Relaxed structures: CsGeSbI6

Hydrostatic pressure was applied to CsGeSbI6. The atoms and the lattice relaxed at each pressure.

CsGeSbI6 (P312), relaxed in optB88-vdW (VASP) (doubtful: it relaxed to a cell whose proportions differ from the given one's by over 8%):
{"group": "P312", "cell": {"a": 7.876, "c": 7.999}, "sites": [["Cs", "1a", 0, 0, 0], ["Ge", "1d", "1/3", "2/3", 0.5], ["I", "6l", 0.0023, 0.3849, 0.2727], ["Sb", "1f", "2/3", "1/3", 0.5]]}

CsGeSbI6 (P312), relaxed in LAK (VASP):
{"group": "P312", "cell": {"a": 7.914, "c": 8.431}, "sites": [["Cs", "1a", 0, 0, 0], ["Ge", "1d", "1/3", "2/3", 0.5], ["I", "6l", 0.0015, 0.3745, 0.2854], ["Sb", "1f", "2/3", "1/3", 0.5]]}

CsGeSbI6 (P312), relaxed in PBE0 (our DFT code):
{"group": "P312", "cell": {"a": 7.751, "c": 8.818}, "sites": [["Cs", "1a", 0, 0, 0], ["Ge", "1d", "1/3", "2/3", 0.5], ["I", "6l", 0.0013, 0.3684, 0.3015], ["Sb", "1f", "2/3", "1/3", 0.5]]}

CsGeSbI6 (P312), at 1 GPa, relaxed in HSE06 (our DFT code):
{"group": "P312", "cell": {"a": 7.739, "c": 7.983}, "sites": [["Cs", "1a", 0, 0, 0], ["Ge", "1d", "1/3", "2/3", 0.5], ["I", "6l", 0.0023, 0.3841, 0.2769], ["Sb", "1f", "2/3", "1/3", 0.5]]}

CsGeSbI6 (P312), at 1 GPa, relaxed in PBEsol (our DFT code):
{"group": "P312", "cell": {"a": 7.695, "c": 7.569}, "sites": [["Cs", "1a", 0, 0, 0], ["Ge", "1d", "1/3", "2/3", 0.5], ["I", "6l", 0.0046, 0.3963, 0.2615], ["Sb", "1f", "2/3", "1/3", 0.5]]}

CsGeSbI6 (P312), at 1 GPa, relaxed in r2SCAN (our DFT code):
{"group": "P312", "cell": {"a": 7.767, "c": 7.858}, "sites": [["Cs", "1a", 0, 0, 0], ["Ge", "1d", "1/3", "2/3", 0.5], ["I", "6l", 0.0033, 0.3866, 0.2717], ["Sb", "1f", "2/3", "1/3", 0.5]]}

CsGeSbI6 (P312), at 1 GPa, relaxed in LAK (VASP):
{"group": "P312", "cell": {"a": 7.933, "c": 7.652}, "sites": [["Cs", "1a", 0, 0, 0], ["Ge", "1d", "1/3", "2/3", 0.5], ["I", "6l", 0.0022, 0.3918, 0.2606], ["Sb", "1f", "2/3", "1/3", 0.5]]}

CsGeSbI6 (P312), at 1 GPa, relaxed in PBE0 (our DFT code):
{"group": "P312", "cell": {"a": 7.73, "c": 8.006}, "sites": [["Cs", "1a", 0, 0, 0], ["Ge", "1d", "1/3", "2/3", 0.5], ["I", "6l", 0.0022, 0.3831, 0.2777], ["Sb", "1f", "2/3", "1/3", 0.5]]}

CsGeSbI6 (P312), at 1 GPa, relaxed in LDA (CP2K):
{"group": "P312", "cell": {"a": 7.673, "c": 7.36}, "sites": [["Cs", "1a", 0, 0, 0], ["Ge", "1d", "1/3", "2/3", 0.5], ["I", "6l", 0.0056, 0.402, 0.2521], ["Sb", "1f", "2/3", "1/3", 0.5]]}

CsGeSbI6 (P312), at 2 GPa, relaxed in HSE06 (our DFT code):
{"group": "P312", "cell": {"a": 7.706, "c": 7.532}, "sites": [["Cs", "1a", 0, 0, 0], ["Ge", "1d", "1/3", "2/3", 0.5], ["I", "6l", 0.003, 0.3931, 0.2618], ["Sb", "1f", "2/3", "1/3", 0.5]]}

CsGeSbI6 (P312), at 2 GPa, relaxed in PBEsol (our DFT code):
{"group": "P312", "cell": {"a": 7.619, "c": 7.314}, "sites": [["Cs", "1a", 0, 0, 0], ["Ge", "1d", "1/3", "2/3", 0.5], ["I", "6l", 0.0053, 0.3998, 0.2524], ["Sb", "1f", "2/3", "1/3", 0.5]]}

CsGeSbI6 (P312), at 2 GPa, relaxed in r2SCAN (our DFT code):
{"group": "P312", "cell": {"a": 7.72, "c": 7.496}, "sites": [["Cs", "1a", 0, 0, 0], ["Ge", "1d", "1/3", "2/3", 0.5], ["I", "6l", 0.0039, 0.3931, 0.2596], ["Sb", "1f", "2/3", "1/3", 0.5]]}

CsGeSbI6 (P312), at 2 GPa, relaxed in LAK (VASP):
{"group": "P312", "cell": {"a": 7.84, "c": 7.487}, "sites": [["Cs", "1a", 0, 0, 0], ["Ge", "1d", "1/3", "2/3", 0.5], ["I", "6l", 0.0031, 0.3934, 0.2552], ["Sb", "1f", "2/3", "1/3", 0.5]]}

CsGeSbI6 (P312), at 2 GPa, relaxed in PBE0 (our DFT code):
{"group": "P312", "cell": {"a": 7.704, "c": 7.528}, "sites": [["Cs", "1a", 0, 0, 0], ["Ge", "1d", "1/3", "2/3", 0.5], ["I", "6l", 0.0029, 0.393, 0.2616], ["Sb", "1f", "2/3", "1/3", 0.5]]}

CsGeSbI6 (P312), at 2 GPa, relaxed in LDA (CP2K):
{"group": "P312", "cell": {"a": 7.594, "c": 7.216}, "sites": [["Cs", "1a", 0, 0, 0], ["Ge", "1d", "1/3", "2/3", 0.5], ["I", "6l", 0.0062, 0.4026, 0.2475], ["Sb", "1f", "2/3", "1/3", 0.5]]}

CsGeSbI6 (P312), at 3 GPa, relaxed in HSE06 (our DFT code):
{"group": "P312", "cell": {"a": 7.637, "c": 7.336}, "sites": [["Cs", "1a", 0, 0, 0], ["Ge", "1d", "1/3", "2/3", 0.5], ["I", "6l", 0.0037, 0.395, 0.2554], ["Sb", "1f", "2/3", "1/3", 0.5]]}

CsGeSbI6 (P312), at 3 GPa, relaxed in PBEsol (our DFT code):
{"group": "P312", "cell": {"a": 7.546, "c": 7.178}, "sites": [["Cs", "1a", 0, 0, 0], ["Ge", "1d", "1/3", "2/3", 0.5], ["I", "6l", 0.0058, 0.4004, 0.2479], ["Sb", "1f", "2/3", "1/3", 0.5]]}

CsGeSbI6 (P312), at 3 GPa, relaxed in r2SCAN (our DFT code):
{"group": "P312", "cell": {"a": 7.651, "c": 7.326}, "sites": [["Cs", "1a", 0, 0, 0], ["Ge", "1d", "1/3", "2/3", 0.5], ["I", "6l", 0.0045, 0.3945, 0.2543], ["Sb", "1f", "2/3", "1/3", 0.5]]}

CsGeSbI6 (P312), at 3 GPa, relaxed in LAK (VASP):
{"group": "P312", "cell": {"a": 7.767, "c": 7.342}, "sites": [["Cs", "1a", 0, 0, 0], ["Ge", "1d", "1/3", "2/3", 0.5], ["I", "6l", 0.0037, 0.3935, 0.2516], ["Sb", "1f", "2/3", "1/3", 0.5]]}

CsGeSbI6 (P312), at 3 GPa, relaxed in PBE0 (our DFT code):
{"group": "P312", "cell": {"a": 7.638, "c": 7.33}, "sites": [["Cs", "1a", 0, 0, 0], ["Ge", "1d", "1/3", "2/3", 0.5], ["I", "6l", 0.0036, 0.3951, 0.2551], ["Sb", "1f", "2/3", "1/3", 0.5]]}

CsGeSbI6 (P312), at 3 GPa, relaxed in LDA (CP2K):
{"group": "P312", "cell": {"a": 7.521, "c": 7.117}, "sites": [["Cs", "1a", 0, 0, 0], ["Ge", "1d", "1/3", "2/3", 0.5], ["I", "6l", 0.0067, 0.4025, 0.2445], ["Sb", "1f", "2/3", "1/3", 0.5]]}

CsGeSbI6 (P312), at 4 GPa, relaxed in HSE06 (our DFT code):
{"group": "P312", "cell": {"a": 7.572, "c": 7.206}, "sites": [["Cs", "1a", 0, 0, 0], ["Ge", "1d", "1/3", "2/3", 0.5], ["I", "6l", 0.0043, 0.3959, 0.2512], ["Sb", "1f", "2/3", "1/3", 0.5]]}

CsGeSbI6 (P312), at 4 GPa, relaxed in PBEsol (our DFT code):
{"group": "P312", "cell": {"a": 7.478, "c": 7.079}, "sites": [["Cs", "1a", 0, 0, 0], ["Ge", "1d", "1/3", "2/3", 0.5], ["I", "6l", 0.0064, 0.4003, 0.2449], ["Sb", "1f", "2/3", "1/3", 0.5]]}

CsGeSbI6 (P312), at 4 GPa, relaxed in r2SCAN (our DFT code):
{"group": "P312", "cell": {"a": 7.586, "c": 7.208}, "sites": [["Cs", "1a", 0, 0, 0], ["Ge", "1d", "1/3", "2/3", 0.5], ["I", "6l", 0.0051, 0.395, 0.2508], ["Sb", "1f", "2/3", "1/3", 0.5]]}

CsGeSbI6 (P312), at 4 GPa, relaxed in optB88-vdW (VASP):
{"group": "P312", "cell": {"a": 7.584, "c": 7.15}, "sites": [["Cs", "1a", 0, 0, 0], ["Ge", "1d", "1/3", "2/3", 0.5], ["I", "6l", 0.005, 0.3946, 0.2454], ["Sb", "1f", "2/3", "1/3", 0.5]]}

CsGeSbI6 (P312), at 4 GPa, relaxed in LAK (VASP):
{"group": "P312", "cell": {"a": 7.699, "c": 7.249}, "sites": [["Cs", "1a", 0, 0, 0], ["Ge", "1d", "1/3", "2/3", 0.5], ["I", "6l", 0.0043, 0.3938, 0.2492], ["Sb", "1f", "2/3", "1/3", 0.5]]}

CsGeSbI6 (P312), at 4 GPa, relaxed in PBE0 (our DFT code):
{"group": "P312", "cell": {"a": 7.572, "c": 7.201}, "sites": [["Cs", "1a", 0, 0, 0], ["Ge", "1d", "1/3", "2/3", 0.5], ["I", "6l", 0.0042, 0.3958, 0.2511], ["Sb", "1f", "2/3", "1/3", 0.5]]}

CsGeSbI6 (P312), at 4 GPa, relaxed in LDA (CP2K):
{"group": "P312", "cell": {"a": 7.457, "c": 7.039}, "sites": [["Cs", "1a", 0, 0, 0], ["Ge", "1d", "1/3", "2/3", 0.5], ["I", "6l", 0.0072, 0.4025, 0.2422], ["Sb", "1f", "2/3", "1/3", 0.5]]}
